Relaxed structures from a DFT study of interstitial Ni in AlF3 (R-3c)

They can include metastable forms and reference structures, such as a clean host or a free molecule. Learned potentials proposed many of the starting structures, and made any amorphous part.

A periodic cell (Al16F48Ni, charge +4), relaxed in r2SCAN:
65
Lattice="-4.884 -8.4593 0 -9.768 0 0 -4.884 -2.8198 -8.323" pbc="T T T"
F -8.943 -7.087 -7.364
F -11.438 -5.633 -7.37
F -8.936 -4.201 -7.37
F -14.162 -9.884 -7.269
F -9.357 -9.833 -7.295
F -16.137 -8.179 -7.271
F -13.678 -7.323 -7.277
F -13.612 -3.909 -7.296
F -6.354 -3.188 -7.3
F -11.272 -8.175 -7.168
F -6.829 -5.671 -7.171
F -11.227 -3.074 -7.179
Al -14.658 -8.462 -6.279
Al -9.727 -8.419 -6.287
Al -12.201 -4.29 -6.288
Al -7.391 -4.213 -6.289
F -8.265 -8.783 -5.296
F -13.24 -5.377 -5.292
F -7.806 -2.766 -5.296
F -15.609 -9.6 -5.233
F -13.192 -8.721 -5.239
F -15.165 -7.061 -5.244
F -10.172 -7.1 -5.182
F -8.308 -5.253 -5.18
F -10.837 -4.563 -5.183
F -10.594 -9.84 -5.095
F -5.726 -4.251 -5.093
F -12.998 -2.833 -5.091
Al -16.975 -9.756 -4.164
Al -12.374 -9.822 -4.165
Al -14.619 -5.805 -4.168
Ni -4.89 -2.819 -4.189
Al -9.772 -5.641 -4.118
F -4.324 -4.185 -3.227
F -6.353 -2.632 -3.227
F -3.99 -1.649 -3.226
F -11.763 -8.516 -3.134
F -6.875 -8.429 -3.115
F -13.634 -6.755 -3.12
F -8.746 -6.731 -3.138
F -11.223 -5.986 -3.13
F -6.291 -5.93 -3.141
F -9.345 -4.209 -3.135
F -11.266 -2.48 -3.132
F -8.801 -1.74 -3.111
Al -7.343 -7.055 -2.073
Al -12.213 -7.038 -2.073
Al -9.763 -2.831 -2.071
F -8.379 -8.188 -1.039
F -13.209 -8.113 -1.044
F -5.916 -7.375 -1.038
F -10.799 -7.282 -1.031
F -7.841 -5.708 -1.034
F -12.679 -5.572 -1.044
F -10.686 -3.932 -1.033
F -8.261 -3.16 -1.042
F -10.197 -1.432 -1.039
F -5.846 -4.034 -0.913
F -3.364 -3.044 -0.912
F -5.459 -1.387 -0.913
Al -4.891 -2.822 -0.1
Al -14.657 -8.461 -0.049
Al -9.849 -8.327 -0.032
Al -7.409 -4.364 -0.034
Al -12.066 -4.233 -0.031

A periodic cell (Al16F48Ni, charge +4, atomic moments summing to 3.9 μB), relaxed in r2SCAN:
65
Lattice="-4.884 -8.4593 0 -9.768 0 0 -4.884 -2.8198 -8.323" pbc="T T T"
F -8.967 -7.102 -7.354
F -11.438 -5.607 -7.36
F -8.91 -4.215 -7.362
F -14.148 -9.873 -7.293
F -9.365 -9.823 -7.295
F -16.134 -8.193 -7.291
F -13.688 -7.313 -7.293
F -13.593 -3.893 -7.295
F -6.35 -3.197 -7.287
F -11.294 -8.16 -7.179
F -6.832 -5.697 -7.189
F -11.192 -3.063 -7.182
Al -14.655 -8.46 -6.287
Al -9.79 -8.446 -6.244
Al -7.34 -4.255 -6.247
Al -12.19 -4.223 -6.243
F -8.278 -8.759 -5.299
F -13.195 -8.727 -5.251
F -15.158 -7.064 -5.255
F -13.213 -5.373 -5.302
F -7.825 -2.798 -5.292
F -15.603 -9.596 -5.245
F -10.201 -7.088 -5.17
F -8.311 -5.295 -5.177
F -10.807 -4.552 -5.173
F -10.673 -9.744 -5.129
F -5.79 -4.372 -5.132
F -12.852 -2.82 -5.117
Al -16.981 -9.759 -4.186
Al -12.37 -9.839 -4.182
Al -14.615 -5.786 -4.194
Al -9.769 -5.643 -4.141
Ni -4.89 -2.826 -4.108
F -13.636 -6.802 -3.156
F -4.354 -4.305 -3.194
F -6.447 -2.547 -3.182
F -3.904 -1.571 -3.226
F -11.789 -8.498 -3.13
F -6.827 -8.41 -3.147
F -8.748 -6.725 -3.132
F -11.216 -5.982 -3.125
F -6.287 -5.959 -3.131
F -9.349 -4.212 -3.133
F -11.247 -2.472 -3.118
F -8.853 -1.705 -3.143
Al -7.329 -7.068 -2.081
Al -12.23 -7.039 -2.079
Al -9.757 -2.815 -2.075
F -8.365 -8.179 -1.05
F -10.7 -3.926 -1.052
F -13.227 -8.111 -1.037
F -5.918 -7.39 -1.022
F -10.808 -7.307 -1.042
F -7.822 -5.703 -1.047
F -12.679 -5.591 -1.05
F -8.275 -3.153 -1.05
F -10.185 -1.428 -1.018
F -5.858 -4.013 -0.911
F -3.378 -3.066 -0.915
F -5.43 -1.387 -0.912
Al -4.891 -2.823 -0.072
Al -4.894 -8.459 -0.002
Al -9.832 -8.34 -0.028
Al -7.405 -4.349 -0.031
Al -12.079 -4.239 -0.032

A periodic cell (Al16F48Ni), relaxed in r2SCAN:
65
Lattice="-4.884 -8.4593 0 -9.768 0 0 -4.884 -2.8198 -8.323" pbc="T T T"
Al -12.227 -7.06 -8.3
Al -9.77 -2.827 -8.321
F -14.234 -9.868 -7.28
F -9.338 -9.851 -7.31
F -16.074 -8.111 -7.294
F -11.192 -8.114 -7.284
F -8.748 -7.39 -7.286
F -11.765 -5.617 -7.318
F -6.866 -5.624 -7.349
F -13.624 -3.853 -7.295
F -8.758 -3.883 -7.29
F -11.189 -3.133 -7.271
F -6.316 -3.138 -7.268
F -13.647 -7.335 -7.219
Al -9.773 -8.467 -6.259
Al -7.325 -4.253 -6.274
Al -12.178 -4.215 -6.257
Al -14.654 -8.459 -6.244
F -8.412 -5.429 -5.418
F -13.174 -5.313 -5.255
F -5.865 -4.606 -5.255
F -10.779 -9.564 -5.228
F -15.673 -9.523 -5.211
F -13.223 -8.82 -5.206
F -8.348 -8.802 -5.221
F -15.07 -7.057 -5.187
F -10.277 -7.087 -5.241
F -10.758 -4.595 -5.201
F -7.752 -2.859 -5.185
F -12.614 -2.823 -5.186
Al -12.204 -9.866 -4.173
Al -7.335 -9.842 -4.162
Al -9.744 -5.744 -4.191
Al -14.561 -5.633 -4.215
F -13.571 -6.699 -3.173
F -9.378 -4.151 -3.163
F -4.424 -4.199 -3.169
F -11.764 -8.456 -3.136
F -6.906 -8.411 -3.148
F -8.989 -7.052 -3.133
F -6.145 -5.972 -3.078
F -11.182 -5.938 -3.107
Ni -7.592 -4.784 -3.109
F -6.298 -2.462 -3.128
F -11.204 -2.432 -3.108
F -8.743 -1.731 -3.096
F -3.873 -1.728 -3.111
Al -12.185 -7.046 -2.091
Al -7.451 -7.05 -2.071
Al -9.798 -2.759 -2.052
Al -4.876 -2.818 -2.08
F -13.239 -8.104 -1.072
F -5.947 -7.388 -1.051
F -10.787 -3.894 -1.074
F -5.91 -3.916 -1.057
F -8.341 -8.207 -1.032
F -10.779 -7.394 -1.032
F -12.634 -5.644 -1.046
F -8.379 -3.161 -1.006
F -3.461 -3.168 -1.044
F -10.218 -1.386 -1.019
F -5.334 -1.431 -1.024
F -7.85 -5.775 -0.79
Al -4.901 -8.425 -0.011
Al -12.209 -4.236 -0.011

A periodic cell (Al16F48Ni, charge -2), relaxed in r2SCAN:
65
Lattice="-4.884 -8.4593 0 -9.768 0 0 -4.884 -2.8198 -8.323" pbc="T T T"
F -11.189 -3.333 -7.453
F -8.825 -7.381 -7.35
F -9.37 -9.871 -7.282
F -11.239 -8.148 -7.282
F -13.676 -7.47 -7.294
F -6.939 -5.622 -7.311
F -13.695 -3.956 -7.305
F -6.339 -3.121 -7.294
F -14.394 -9.907 -7.238
F -16.132 -8.043 -7.19
F -11.825 -5.701 -7.25
F -8.743 -3.874 -7.249
Al -9.795 -8.443 -6.25
Al -12.202 -4.264 -6.274
Al -7.321 -4.232 -6.243
Al -14.724 -8.449 -6.144
F -12.484 -2.64 -5.637
F -8.339 -8.717 -5.28
F -5.881 -4.614 -5.32
F -10.819 -9.51 -5.203
F -13.227 -8.845 -5.218
F -14.99 -6.984 -5.16
F -10.216 -7.014 -5.221
F -13.075 -5.445 -5.225
F -8.341 -5.301 -5.198
F -10.748 -4.525 -5.215
F -7.742 -2.842 -5.171
F -15.723 -9.464 -5.089
Ni -4.362 -3.111 -4.391
Al -9.775 -5.62 -4.16
Al -7.364 -1.422 -4.115
Al -4.745 -5.47 -3.969
Al -2.675 -1.403 -4.014
F -13.569 -6.884 -3.177
F -6.379 -5.965 -3.22
F -11.756 -8.461 -3.145
F -6.763 -8.408 -3.087
F -8.77 -6.671 -3.11
F -11.204 -5.963 -3.123
F -9.367 -4.193 -3.131
F -11.27 -2.469 -3.07
F -8.896 -1.677 -3.145
F -8.894 -9.335 -2.976
F -6.636 -2.429 -2.891
F -4.501 -4.931 -2.235
Al -4.865 -3 -2.219
Al -12.186 -7.09 -2.086
Al -7.291 -7.034 -2.116
Al -9.826 -2.788 -2.085
F -10.711 -7.468 -1.126
F -7.736 -5.599 -1.094
F -3.384 -3.146 -1.053
F -13.191 -8.161 -1.012
F -5.844 -7.332 -1.042
F -10.766 -3.911 -1.026
F -8.431 -3.139 -1.002
F -5.181 -1.501 -1.033
F -10.252 -1.386 -1.028
F -8.243 -8.011 -0.918
F -12.464 -5.763 -0.916
F -5.992 -3.78 -0.945
Al -4.852 -0.064 -0.057
Al -4.891 -8.452 -0.005
Al -7.38 -4.233 0.001
Al -2.458 -4.232 -0.01

A periodic cell (Al16F48Ni, charge -1, atomic moments summing to 0.9 μB), relaxed in r2SCAN:
65
Lattice="-4.884 -8.4593 0 -9.768 0 0 -4.884 -2.8198 -8.323" pbc="T T T"
Al -12.241 -7.066 -8.303
Al -9.761 -2.823 -8.309
F -11.786 -5.604 -7.358
F -6.82 -5.615 -7.386
F -14.238 -9.858 -7.256
F -9.361 -9.823 -7.336
F -16.072 -8.1 -7.291
F -11.194 -8.083 -7.264
F -8.747 -7.397 -7.329
F -8.728 -3.866 -7.31
F -13.58 -3.786 -7.289
F -13.659 -7.298 -7.191
F -11.149 -3.144 -7.236
F -6.29 -3.148 -7.226
Al -9.774 -8.458 -6.268
Al -7.324 -4.27 -6.274
Al -14.653 -8.444 -6.229
Al -12.139 -4.228 -6.229
F -8.416 -5.467 -5.559
F -8.324 -8.829 -5.29
F -10.255 -7.101 -5.255
F -13.217 -5.296 -5.296
F -10.772 -9.573 -5.219
F -15.66 -9.521 -5.198
F -13.204 -8.807 -5.211
F -15.074 -7.055 -5.162
F -10.767 -4.697 -5.207
F -5.9 -4.614 -5.201
F -7.751 -2.862 -5.171
F -12.569 -2.829 -5.15
Al -12.207 -9.862 -4.164
Al -7.35 -9.81 -4.157
Al -14.543 -5.626 -4.185
Al -9.582 -5.893 -4.08
F -9.487 -3.878 -3.32
F -6.919 -8.357 -3.202
F -13.452 -6.697 -3.249
F -4.347 -4.147 -3.194
F -11.73 -8.482 -3.113
F -9.225 -7.522 -3.128
F -11.107 -5.948 -3.061
Ni -7.702 -4.881 -3.127
F -6.34 -2.525 -3.127
F -3.915 -1.706 -3.132
F -8.745 -1.613 -3.064
F -11.282 -2.307 -3.004
F -5.938 -5.92 -2.935
Al -7.637 -7.016 -2.177
Al -12.146 -7.043 -2.098
Al -4.876 -2.813 -2.09
Al -9.81 -2.723 -2.07
F -13.254 -8.068 -1.095
F -6.01 -7.448 -1.051
F -12.627 -5.631 -1.067
F -10.785 -3.898 -1.098
F -5.921 -3.917 -1.081
F -8.368 -3.188 -1.055
F -8.346 -8.204 -1.003
F -10.806 -7.394 -0.967
F -3.463 -3.149 -1.045
F -10.185 -1.413 -0.954
F -5.341 -1.43 -1.027
F -7.846 -5.789 -0.699
Al -4.919 -8.401 -0.025
Al -12.197 -4.227 -0.029

A periodic cell (Al16F48Ni, charge +1, atomic moments summing to 1 μB), relaxed in r2SCAN:
65
Lattice="-4.884 -8.4593 0 -9.768 0 0 -4.884 -2.8198 -8.323" pbc="T T T"
Al -17.103 -7.078 -8.32
Al -12.217 -7.059 -8.297
Al -14.644 -2.819 -8.308
Al -9.786 -2.835 -8.322
F -14.224 -9.89 -7.286
F -9.323 -9.885 -7.278
F -16.1 -8.15 -7.289
F -11.209 -8.148 -7.29
F -13.657 -7.405 -7.296
F -8.777 -7.395 -7.29
F -6.907 -5.661 -7.283
F -11.779 -5.641 -7.303
F -13.659 -3.921 -7.288
F -8.775 -3.913 -7.289
F -6.32 -3.151 -7.275
F -11.222 -3.15 -7.299
Al -14.671 -8.483 -6.258
Al -9.771 -8.485 -6.256
Al -12.211 -4.225 -6.27
Al -7.328 -4.24 -6.282
F -15.668 -9.551 -5.204
F -10.783 -9.555 -5.204
F -13.233 -8.789 -5.212
F -8.344 -8.794 -5.204
F -15.078 -7.064 -5.214
F -10.218 -7.085 -5.212
F -13.176 -5.332 -5.228
F -8.352 -5.305 -5.203
F -10.777 -4.573 -5.231
F -5.889 -4.604 -5.21
F -12.651 -2.84 -5.208
F -7.755 -2.829 -5.206
Al -12.232 -9.839 -4.187
Al -14.574 -5.674 -4.206
Al -9.832 -5.683 -4.209
Al -2.461 -1.422 -4.186
F -9.416 -4.19 -3.157
F -11.772 -8.486 -3.113
F -6.913 -8.471 -3.132
F -13.618 -6.742 -3.141
F -8.722 -6.649 -3.129
F -11.203 -5.994 -3.123
F -6.247 -6.021 -3.101
Ni -7.399 -4.354 -3.129
F -4.47 -4.245 -3.137
F -11.24 -2.477 -3.112
F -6.346 -2.532 -3.126
F -8.768 -1.762 -3.118
F -3.905 -1.751 -3.142
Al -12.208 -7.073 -2.068
Al -4.845 -2.824 -2.066
Al -7.328 -7.127 -2.048
Al -9.835 -2.77 -2.049
F -10.767 -7.393 -1.051
F -12.644 -5.656 -1.051
F -7.739 -5.657 -1.053
F -5.323 -1.426 -1.051
F -8.349 -8.161 -1.043
F -13.224 -8.147 -1.045
F -5.892 -7.389 -1.026
F -10.786 -3.902 -1.04
F -5.895 -3.902 -1.047
F -8.367 -3.175 -1.048
F -3.434 -3.166 -1.044
F -10.237 -1.388 -1.027

A periodic cell (Al16F48Ni, charge +3, atomic moments summing to 1 μB), relaxed in r2SCAN:
65
Lattice="-4.884 -8.4593 0 -9.768 0 0 -4.884 -2.8198 -8.323" pbc="T T T"
F -8.968 -7.101 -7.362
F -11.437 -5.613 -7.358
F -8.912 -4.216 -7.358
F -14.178 -9.879 -7.263
F -9.368 -9.825 -7.301
F -16.131 -8.182 -7.279
F -13.687 -7.329 -7.278
F -13.603 -3.895 -7.29
F -6.352 -3.207 -7.306
F -11.291 -8.151 -7.184
F -6.843 -5.704 -7.192
F -11.212 -3.07 -7.174
Al -14.668 -8.459 -6.258
Al -9.779 -8.439 -6.25
Al -12.203 -4.255 -6.248
Al -7.332 -4.256 -6.241
F -8.265 -8.753 -5.325
F -13.219 -5.393 -5.311
F -7.812 -2.785 -5.309
F -10.666 -9.706 -5.151
F -15.638 -9.586 -5.225
F -13.205 -8.735 -5.236
F -15.15 -7.059 -5.233
F -10.196 -7.077 -5.179
F -8.322 -5.287 -5.177
F -10.822 -4.547 -5.167
F -5.799 -4.388 -5.151
F -12.938 -2.842 -5.092
Al -12.327 -9.832 -4.187
Al -14.628 -5.766 -4.155
Ni -4.844 -2.813 -4.202
Al -7.244 -9.738 -4.135
Al -9.775 -5.643 -4.113
F -6.337 -2.605 -3.268
F -4.335 -4.296 -3.227
F -3.911 -1.544 -3.23
F -11.765 -8.509 -3.13
F -6.824 -8.398 -3.12
F -13.644 -6.799 -3.144
F -8.764 -6.741 -3.12
F -11.229 -5.979 -3.122
F -6.313 -5.951 -3.129
F -9.334 -4.216 -3.126
F -11.238 -2.466 -3.133
F -8.775 -1.743 -3.128
Al -12.228 -7.051 -2.088
Al -7.337 -7.052 -2.075
Al -9.759 -2.818 -2.088
F -10.699 -3.926 -1.051
F -8.363 -8.17 -1.018
F -13.215 -8.117 -1.037
F -5.918 -7.372 -1.022
F -10.805 -7.306 -1.037
F -7.834 -5.693 -1.037
F -12.679 -5.597 -1.037
F -8.279 -3.151 -1.032
F -10.187 -1.428 -1.039
F -5.861 -4.009 -0.915
F -3.377 -3.066 -0.92
F -5.437 -1.387 -0.91
Al -4.888 -2.822 -0.077
Al -14.66 -8.46 -0.035
Al -9.838 -8.336 -0.025
Al -7.415 -4.344 -0.03
Al -12.077 -4.247 -0.042

A periodic cell (Al16F48Ni, charge +3, atomic moments summing to 2.9 μB), relaxed in r2SCAN:
65
Lattice="-4.884 -8.4593 0 -9.768 0 0 -4.884 -2.8198 -8.323" pbc="T T T"
F -8.971 -7.099 -7.358
F -11.436 -5.603 -7.362
F -8.912 -4.219 -7.36
F -14.155 -9.873 -7.281
F -9.379 -9.828 -7.292
F -16.133 -8.192 -7.286
F -13.69 -7.319 -7.287
F -13.595 -3.889 -7.288
F -6.344 -3.211 -7.293
F -11.291 -8.143 -7.187
F -6.842 -5.706 -7.189
F -11.188 -3.068 -7.19
Al -14.662 -8.462 -6.275
Al -9.789 -8.447 -6.238
Al -7.334 -4.256 -6.242
Al -12.192 -4.219 -6.237
F -8.27 -8.757 -5.319
F -13.214 -5.381 -5.305
F -7.825 -2.791 -5.311
F -15.616 -9.589 -5.234
F -13.201 -8.72 -5.25
F -15.158 -7.064 -5.248
F -10.198 -7.077 -5.177
F -8.313 -5.288 -5.174
F -10.804 -4.553 -5.175
F -10.686 -9.712 -5.138
F -5.792 -4.391 -5.131
F -12.857 -2.82 -5.12
Al -16.997 -9.757 -4.158
Al -12.371 -9.829 -4.181
Al -14.616 -5.795 -4.169
Al -9.771 -5.642 -4.112
Ni -4.913 -2.824 -4.136
F -4.302 -4.304 -3.233
F -6.445 -2.555 -3.206
F -3.894 -1.59 -3.214
F -11.776 -8.511 -3.126
F -6.819 -8.404 -3.14
F -13.64 -6.816 -3.149
F -8.753 -6.738 -3.125
F -11.229 -5.978 -3.125
F -6.292 -5.943 -3.126
F -9.331 -4.211 -3.127
F -11.249 -2.475 -3.125
F -8.848 -1.706 -3.145
Al -12.224 -7.052 -2.084
Al -7.327 -7.06 -2.082
Al -9.77 -2.814 -2.085
F -8.351 -8.178 -1.028
F -13.213 -8.117 -1.034
F -5.913 -7.377 -1.024
F -10.794 -7.302 -1.044
F -7.828 -5.694 -1.046
F -12.682 -5.6 -1.04
F -10.7 -3.932 -1.048
F -8.28 -3.145 -1.043
F -10.194 -1.431 -1.025
F -5.859 -4.003 -0.917
F -3.381 -3.074 -0.913
F -5.427 -1.389 -0.913
Al -4.888 -2.822 -0.066
Al -14.657 -8.461 -0.03
Al -9.824 -8.332 -0.036
Al -12.079 -4.253 -0.04
Al -7.417 -4.34 -0.039

A periodic cell (Al16F48Ni, charge +1, atomic moments summing to 1 μB), relaxed in r2SCAN:
65
Lattice="-4.884 -8.4593 0 -9.768 0 0 -4.884 -2.8198 -8.323" pbc="T T T"
Al -19.524 -11.269 -8.321
Al -14.661 -11.275 -8.322
Al -17.094 -7.067 -8.317
Al -12.214 -7.05 -8.317
F -14.214 -9.877 -7.284
F -9.328 -9.868 -7.29
F -16.093 -8.139 -7.291
F -11.197 -8.125 -7.302
F -13.651 -7.389 -7.302
F -8.764 -7.373 -7.278
F -6.897 -5.651 -7.277
F -11.784 -5.632 -7.308
F -13.653 -3.9 -7.285
F -8.771 -3.903 -7.281
F -11.209 -3.143 -7.296
F -6.318 -3.14 -7.291
Al -14.661 -8.464 -6.264
Al -9.765 -8.469 -6.261
Al -12.205 -4.218 -6.269
Al -7.32 -4.225 -6.306
F -15.657 -9.529 -5.207
F -10.78 -9.533 -5.208
F -13.224 -8.765 -5.214
F -8.342 -8.791 -5.206
F -10.216 -7.068 -5.215
F -15.069 -7.045 -5.225
F -13.178 -5.315 -5.22
F -8.324 -5.279 -5.152
F -10.771 -4.57 -5.228
F -5.878 -4.584 -5.219
F -12.633 -2.825 -5.21
F -7.736 -2.803 -5.217
Al -17.098 -9.868 -4.185
Al -12.221 -9.797 -4.186
Al -14.572 -5.672 -4.196
Al -9.846 -5.683 -4.185
Ni -7.329 -4.22 -3.374
F -11.773 -8.45 -3.117
F -6.908 -8.463 -3.129
F -13.63 -6.733 -3.125
F -8.747 -6.677 -3.132
F -11.233 -5.976 -3.123
F -6.269 -6.02 -3.129
F -9.418 -4.224 -3.132
F -4.482 -4.233 -3.134
F -11.214 -2.473 -3.125
F -6.325 -2.466 -3.101
F -8.754 -1.763 -3.131
F -3.876 -1.747 -3.129
Al -12.211 -7.053 -2.057
Al -7.329 -7.097 -2.06
Al -9.819 -2.781 -2.056
Al -4.83 -2.804 -2.056
F -7.737 -5.644 -1.062
F -5.898 -3.88 -1.066
F -8.35 -3.168 -1.067
F -13.21 -8.139 -1.041
F -8.339 -8.143 -1.041
F -10.767 -7.376 -1.044
F -5.886 -7.386 -1.041
F -12.651 -5.642 -1.04
F -10.784 -3.892 -1.036
F -3.429 -3.154 -1.031
F -10.212 -1.39 -1.033
F -5.306 -1.408 -1.041

A periodic cell (Al16F48Ni, charge -1, atomic moments summing to 0.9 μB), relaxed in r2SCAN:
65
Lattice="-4.884 -8.4593 0 -9.768 0 0 -4.884 -2.8198 -8.323" pbc="T T T"
Al -17.039 -7.095 -8.314
F -6.307 -3.165 -7.392
F -14.184 -9.928 -7.31
F -9.251 -9.936 -7.277
F -16.025 -8.178 -7.301
F -11.108 -8.167 -7.329
F -13.562 -7.466 -7.312
F -8.683 -7.441 -7.263
F -11.76 -5.696 -7.293
F -6.883 -5.682 -7.262
F -13.618 -3.959 -7.292
F -8.713 -3.917 -7.3
F -11.165 -3.202 -7.31
Al -14.574 -8.52 -6.278
Al -9.709 -8.513 -6.262
Al -12.186 -4.282 -6.268
Al -7.262 -4.214 -6.292
F -5.749 -4.477 -5.394
F -10.742 -9.558 -5.274
F -14.904 -7.096 -5.319
F -10.2 -7.086 -5.272
F -7.686 -2.812 -5.271
F -15.607 -9.57 -5.227
F -13.163 -8.873 -5.229
F -8.3 -8.842 -5.173
F -13.146 -5.346 -5.185
F -8.396 -5.276 -5.25
F -10.766 -4.608 -5.248
F -12.59 -2.852 -5.238
Al -9.859 -5.718 -4.168
Al -12.134 -1.474 -4.164
Al -7.257 -1.451 -4.176
Al -14.582 -5.71 -4.13
Ni -6.954 -5.726 -3.709
F -11.786 -8.439 -3.184
F -11.326 -5.997 -3.181
F -11.117 -2.56 -3.16
F -13.636 -6.8 -3.061
F -8.989 -6.85 -3.11
F -9.544 -4.347 -3.1
F -4.343 -4.245 -3.121
F -6.044 -2.192 -3.15
F -8.675 -1.836 -3.138
F -3.719 -1.817 -3.069
F -6.806 -8.64 -3.043
F -7.236 -4.072 -3.022
Al -12.188 -7.101 -2.079
Al -7.201 -7.136 -2.072
Al -9.701 -2.892 -2.096
Al -4.812 -2.867 -2.087
F -8.269 -8.195 -1.054
F -10.727 -7.433 -1.076
F -10.122 -1.453 -1.078
F -13.124 -8.213 -1.023
F -5.763 -7.416 -1.024
F -12.587 -5.699 -1.012
F -10.739 -3.908 -1.006
F -5.789 -3.893 -0.985
F -8.334 -3.194 -0.982
F -3.39 -3.208 -1.013
F -5.227 -1.465 -1.008
F -7.724 -5.762 -0.942
Al -7.264 -4.294 -0.051
Al -9.699 -0.057 -0.018
Al -4.832 -0.042 -0.031

A periodic cell (Al16F48Ni, charge -2), relaxed in r2SCAN:
65
Lattice="-4.884 -8.4593 0 -9.768 0 0 -4.884 -2.8198 -8.323" pbc="T T T"
F -11.113 -8.082 -7.352
F -9.342 -9.92 -7.263
F -14.266 -9.803 -7.325
F -16.083 -7.984 -7.318
F -11.743 -5.613 -7.296
F -6.844 -5.546 -7.335
F -13.648 -3.921 -7.29
F -6.327 -3.103 -7.28
F -8.636 -7.512 -7.201
F -13.529 -7.4 -7.213
F -8.788 -3.725 -7.189
F -11.23 -3.102 -7.244
Al -14.724 -8.412 -6.285
Al -7.333 -4.21 -6.266
Al -9.733 -8.468 -6.246
Al -12.212 -4.228 -6.243
F -10.865 -9.482 -5.263
F -15.862 -9.38 -5.344
F -8.337 -5.332 -5.265
F -15.065 -7.013 -5.206
F -10.197 -7.046 -5.208
F -13.212 -5.327 -5.225
F -10.777 -4.604 -5.218
F -5.902 -4.58 -5.25
F -12.719 -2.842 -5.212
F -13.345 -8.884 -5.143
F -8.396 -8.83 -5.144
F -7.729 -2.854 -5.14
Al -9.737 -5.652 -4.171
Al -4.902 -5.627 -4.18
Al -2.493 -1.461 -4.061
Al -7.318 -1.429 -4.105
F -10.715 -2.473 -3.728
F -11.79 -8.399 -3.154
F -4.565 -4.21 -3.227
F -6.838 -8.482 -3.08
F -8.741 -6.759 -3.145
F -13.648 -6.687 -3.123
F -11.174 -5.977 -3.117
F -6.337 -6.003 -3.141
F -9.221 -4.298 -3.129
F -6.242 -2.437 -3.122
F -4.105 -1.38 -3.126
F -8.639 -1.754 -2.964
Ni -12.149 -3.451 -2.511
Al -7.322 -7.067 -2.077
Al -12.219 -7.033 -2.069
Al -9.834 -2.888 -2.052
Al -4.674 -2.741 -1.964
F -5.944 -3.908 -1.165
F -13.212 -8.156 -1.051
F -5.459 -1.269 -1.057
F -8.34 -8.113 -1.025
F -5.878 -7.372 -1.035
F -10.775 -7.324 -1.043
F -12.688 -5.737 -0.969
F -7.752 -5.659 -1.039
F -8.29 -3.105 -1.008
F -10.183 -1.4 -1.027
F -10.375 -4.175 -0.88
Al -2.51 -4.037 -0.209
F -4.042 -2.896 -0.24
Al -9.807 -8.417 0.001
Al -7.291 -4.203 -0.043
Al -9.762 -0.013 -0.005

A periodic cell (Al16F48Ni, charge -2), relaxed in r2SCAN:
65
Lattice="-4.884 -8.4593 0 -9.768 0 0 -4.884 -2.8198 -8.323" pbc="T T T"
Al -9.776 -11.246 -8.302
Al -7.374 -6.996 -8.311
Al -9.836 -2.803 -8.222
F -16.148 -8.055 -7.267
F -11.176 -8.103 -7.321
F -13.658 -7.54 -7.317
F -8.795 -7.352 -7.273
F -6.921 -5.589 -7.276
F -13.688 -3.896 -7.261
F -11.295 -3.216 -7.314
F -6.338 -3.141 -7.264
F -9.329 -9.88 -7.194
F -11.901 -5.694 -7.241
F -8.864 -3.961 -7.176
F -14.48 -9.927 -7.033
Al -9.799 -8.44 -6.213
Al -12.236 -4.242 -6.216
Al -7.344 -4.188 -6.217
Al -14.776 -8.422 -6.145
F -10.967 -9.439 -5.267
F -15.062 -6.846 -5.344
F -12.554 -2.795 -5.276
F -8.4 -8.715 -5.183
F -10.237 -7.012 -5.199
F -8.297 -5.305 -5.192
F -10.754 -4.61 -5.222
F -5.882 -4.447 -5.197
F -7.82 -2.779 -5.2
F -15.836 -9.398 -5.114
F -13.342 -8.733 -5.107
F -13.229 -5.231 -5.133
Al -12.296 -9.832 -4.131
Al -9.725 -5.635 -4.139
Al -4.916 -5.577 -4.113
Al -2.619 -1.442 -3.98
F -4.463 -2.073 -3.817
F -11.073 -2.775 -3.313
F -15.605 -7.937 -3.223
F -8.704 -6.713 -3.182
F -6.394 -5.706 -3.154
F -11.807 -8.428 -3.093
F -13.564 -6.61 -3.13
F -11.147 -5.952 -3.071
F -9.234 -4.268 -3.084
F -8.836 -1.699 -3.106
F -4.454 -4.259 -2.986
F -6.561 -2.488 -3.021
Al -7.128 -7.189 -2.282
Al -4.91 -2.672 -2.188
Al -12.199 -7.008 -2.055
Al -9.802 -2.827 -2.11
Ni -2.908 -0.873 -1.835
F -7.697 -5.648 -1.131
F -13.205 -8.079 -1.008
F -10.784 -7.332 -0.986
F -12.646 -5.6 -1.019
F -10.82 -3.858 -1.022
F -5.912 -3.781 -1.024
F -8.4 -3.169 -1.013
F -3.507 -3.091 -0.989
F -10.151 -1.401 -1.015
F -5.441 -1.345 -1.011
F -5.827 -7.25 -0.905
F -8.292 -7.922 -0.461
Al -7.347 -4.284 -0.063
